Relaxed structures: ZnAl2S4

Sheets with different numbers of (0001) layers were taken from layered ZnAl2S4, stacked as in the bulk. Each sheet stands free in vacuum, and its atoms and in-plane lattice relaxed.

ZnAl2S4 (R3m), relaxed in PBE+D3(BJ) (Quantum ESPRESSO):
{"group": "R3m", "cell": {"a": 3.644, "c": 69.698}, "sites": [["Al", "3a", 0, 0, 0.0537], ["Al", "3a", 0, 0, 0.6057], ["Al", "3a", 0, 0, 0.7722], ["Al", "3a", 0, 0, 0.8871], ["S", "3a", 0, 0, 0.0021], ["S", "3a", 0, 0, 0.0859], ["S", "3a", 0, 0, 0.2888], ["S", "3a", 0, 0, 0.3746], ["S", "3a", 0, 0, 0.4553], ["S", "3a", 0, 0, 0.5412], ["S", "3a", 0, 0, 0.8354], ["S", "3a", 0, 0, 0.9193], ["Zn", "3a", 0, 0, 0.3245], ["Zn", "3a", 0, 0, 0.4911]]}

A sheet of ZnAl2S4 (R3m), 1 layer, relaxed in PBE+D3(BJ) (Quantum ESPRESSO):
7
Lattice="3.6278 0 0 -1.8139 3.1418 0 0 0 21.8908" pbc="T T F"
S 0 0 6.45
Zn 0 2.095 7.185
S 0 2.095 9.769
Al 1.814 1.047 10.894
S 0 0 12.321
Al 0 0 14.517
S 1.814 1.047 15.479

A sheet of ZnAl2S4 (R3m), 2 layers, relaxed in PBE+D3(BJ) (Quantum ESPRESSO):
14
Lattice="3.6294 0 0 -1.8147 3.1432 0 0 0 33.517" pbc="T T F"
S 0 0 6.367
Zn 0 2.095 7.136
S 0 2.095 9.679
Al 1.815 1.048 10.82
S 0 0 12.222
Al 0 0 14.452
S 1.815 1.048 15.359
S 0 0 18.182
Zn 1.815 1.048 18.929
S 1.815 1.048 21.47
Al 0 0 22.603
S 0 2.095 24.017
Al 0 2.095 26.228
S 1.815 1.048 27.173
